Relaxed structures: Cd5S4Se

One point defect at a time was put into Cd5S4Se: Se-on-S antisite (site 2 of 4); Cd vacancy (site 4 of 5); Cd vacancy (site 5 of 5). The perfect cell has 30 atoms. Its lattice was held, and the atoms relaxed.

A neutral Se-on-S antisite (site 2 of 4) in Cd5S4Se (Cm), 30-atom cell, relaxed in r2SCAN (VASP):
30
Lattice="0 7.2655 0 6.2921 -3.6328 0 -2.0974 -1.2109 -17.1407" pbc="T T T"
S 4.189 -2.425 -16.372
S 2.098 1.217 -16.364
S 0.006 4.841 -16.364
Cd 4.193 -2.423 -13.838
Cd 2.097 1.212 -13.827
Cd 0.001 4.843 -13.827
Se -0.003 0.002 -12.839
Se 4.195 -0.004 -12.839
Se 2.1 3.634 -12.835
Cd -0.008 0.004 -10.192
Cd 4.195 -0.009 -10.192
Cd 2.105 3.637 -10.188
S 2.087 -1.205 -9.378
S 0.009 2.427 -9.378
S 4.195 2.41 -9.378
Cd 2.034 -1.173 -6.837
Cd 4.195 2.348 -6.837
Cd 0.064 2.459 -6.837
Se 4.195 -2.422 -5.977
S 2.098 1.211 -5.965
S 0.001 4.844 -5.965
Cd 2.097 1.211 -3.416
Cd 0 4.843 -3.416
Cd 4.195 -2.422 -3.34
S 0.012 -0.008 -2.581
S 4.194 0.014 -2.581
S 2.085 3.626 -2.58
Cd 0.008 -0.006 -0.037
Cd 4.193 0.01 -0.037
Cd 2.092 3.629 -0.037

A neutral Se-on-S antisite (site 2 of 4) in Cd5S4Se (Cm), 30-atom cell, relaxed in PBEsol (VASP):
30
Lattice="0 7.2035 0 6.2384 -3.6017 0 -2.0795 -1.2006 -16.9966" pbc="T T T"
S 4.154 -2.404 -16.237
S 2.08 1.207 -16.228
S 0.006 4.799 -16.228
Cd 4.157 -2.402 -13.726
Cd 2.08 1.202 -13.714
Cd 0.001 4.802 -13.714
Se -0.003 0.002 -12.729
Se 4.159 -0.004 -12.729
Se 2.082 3.603 -12.724
Cd -0.008 0.004 -10.103
Cd 4.158 -0.009 -10.103
Cd 2.086 3.606 -10.1
S 2.07 -1.195 -9.3
S 0.008 2.406 -9.3
S 4.159 2.39 -9.3
Cd 2.016 -1.163 -6.78
Cd 4.16 2.327 -6.78
Cd 0.065 2.439 -6.781
Se 4.16 -2.401 -5.926
S 2.08 1.201 -5.914
S 0.001 4.802 -5.914
Cd 2.079 1.201 -3.388
Cd 0 4.801 -3.388
Cd 4.159 -2.401 -3.31
S 0.012 -0.008 -2.559
S 4.158 0.015 -2.559
S 2.067 3.595 -2.559
Cd 0.008 -0.006 -0.037
Cd 4.158 0.01 -0.037
Cd 2.074 3.599 -0.036

A neutral Cd vacancy (site 4 of 5) in Cd5S4Se (Cm), 30-atom cell, spin-polarized, relaxed in r2SCAN (VASP):
29
Lattice="0 7.2655 0 6.2921 -3.6328 0 -2.0974 -1.2109 -17.1407" pbc="T T T"
S 4.193 -2.411 -16.334
S 2.106 1.204 -16.334
S -0.009 4.838 -16.337
Cd 4.197 -2.307 -13.774
Cd 2.198 1.155 -13.774
Cd -0.097 4.788 -13.777
Se 0.002 0 -12.843
Se 2.098 3.634 -12.843
Se 4.198 0.002 -12.548
Cd 0.004 -0.001 -10.13
Cd 2.098 3.637 -10.13
S 2.12 -1.198 -9.415
S -0.015 2.431 -9.415
S 4.195 2.404 -9.415
Cd 2.108 -1.205 -6.897
Cd -0.016 2.43 -6.896
Cd 4.194 2.404 -6.896
S 4.193 -2.43 -6.008
S 2.09 1.213 -6.008
S 0.004 4.846 -6.003
Cd 4.193 -2.425 -3.462
Cd 2.094 1.211 -3.462
Cd 0 4.844 -3.456
S -0.002 0.002 -2.597
S 4.191 -0.002 -2.603
S 2.098 3.63 -2.597
Cd -0.001 0.007 -0.042
Cd 4.189 -0.003 -0.046
Cd 2.103 3.629 -0.042

A neutral Cd vacancy (site 4 of 5) in Cd5S4Se (Cm), 30-atom cell, spin-polarized, relaxed in PBEsol (VASP) (doubtful):
29
Lattice="0 7.2035 0 6.2384 -3.6017 0 -2.0795 -1.2006 -16.9966" pbc="T T T"
S 4.158 -2.392 -16.192
S 2.087 1.195 -16.192
S -0.009 4.797 -16.192
Cd 4.159 -2.282 -13.65
Cd 2.183 1.141 -13.65
Cd -0.103 4.743 -13.651
Se 0 0 -12.711
Se 2.079 3.602 -12.711
Se 4.159 0 -12.41
Cd 0.001 0.003 -9.994
Cd 2.082 3.602 -9.994
S 2.132 -1.17 -9.359
S 4.161 2.339 -9.359
S -0.052 2.434 -9.359
Cd 2.085 -1.197 -6.865
Cd -0.007 2.407 -6.866
Cd 4.161 2.392 -6.866
S 4.159 -2.405 -5.969
S 2.076 1.203 -5.969
S 0.003 4.804 -5.962
Cd 4.158 -2.403 -3.445
Cd 2.078 1.201 -3.445
Cd 0 4.803 -3.435
S -0.001 0.003 -2.579
S 4.155 -0.002 -2.582
S 2.081 3.6 -2.579
Cd 0 0.006 -0.042
Cd 4.153 -0.003 -0.044
Cd 2.084 3.598 -0.042

A neutral Cd vacancy (site 5 of 5) in Cd5S4Se (Cm), 30-atom cell, spin-polarized, relaxed in r2SCAN (VASP):
29
Lattice="0 7.2655 0 6.2921 -3.6328 0 -2.0974 -1.2109 -17.1407" pbc="T T T"
Cd 4.195 -4.79 -17.111
Cd 2.144 -1.238 -17.111
Cd -0.044 2.397 -17.112
S 4.197 -2.421 -16.261
S 2.098 1.211 -16.325
S 0 4.844 -16.325
Cd 2.099 1.212 -13.757
Cd 0.002 4.844 -13.757
Se 4.196 -0.22 -12.924
Se -0.19 0.111 -12.924
Se 2.289 3.744 -12.923
Cd -0.009 0.004 -10.281
Cd 4.193 -0.01 -10.281
Cd 2.103 3.636 -10.282
S 2.086 -1.206 -9.392
S 0.008 2.427 -9.39
S 4.193 2.409 -9.392
Cd 2.093 -1.208 -6.83
Cd 0.004 2.424 -6.828
Cd 4.195 2.417 -6.83
S 4.194 -2.422 -5.982
S 2.098 1.21 -5.969
S 0 4.844 -5.969
Cd 4.197 -2.42 -3.407
Cd 2.095 1.212 -3.396
Cd 0 4.841 -3.396
S -0.002 0 -2.562
S 4.194 -0.002 -2.562
S 2.099 3.634 -2.563

A neutral Cd vacancy (site 5 of 5) in Cd5S4Se (Cm), 30-atom cell, spin-polarized, relaxed in PBEsol (VASP):
29
Lattice="0 7.2035 0 6.2384 -3.6017 0 -2.0795 -1.2006 -16.9966" pbc="T T T"
Cd 4.159 -4.731 -16.955
Cd 2.141 -1.236 -16.955
Cd -0.059 2.367 -16.956
S 2.08 1.2 -16.183
S 0 4.803 -16.183
S 4.16 -2.4 -16.057
Cd 2.081 1.2 -13.628
Cd 0 4.804 -13.628
Se 4.16 -0.264 -12.833
Se -0.228 0.133 -12.833
Se 2.305 3.732 -12.831
Cd -0.006 0.004 -10.213
Cd 4.159 -0.007 -10.213
Cd 2.086 3.605 -10.21
S 2.069 -1.194 -9.322
S 0.01 2.407 -9.321
S 4.159 2.389 -9.322
Cd 2.074 -1.198 -6.781
Cd 0.004 2.403 -6.78
Cd 4.158 2.396 -6.781
S 4.158 -2.402 -5.934
S 2.079 1.2 -5.921
S -0.001 4.803 -5.921
Cd 4.16 -2.4 -3.377
Cd 2.078 1.201 -3.366
Cd 0 4.801 -3.366
S -0.002 0.002 -2.533
S 4.159 -0.003 -2.533
S 2.08 3.602 -2.533
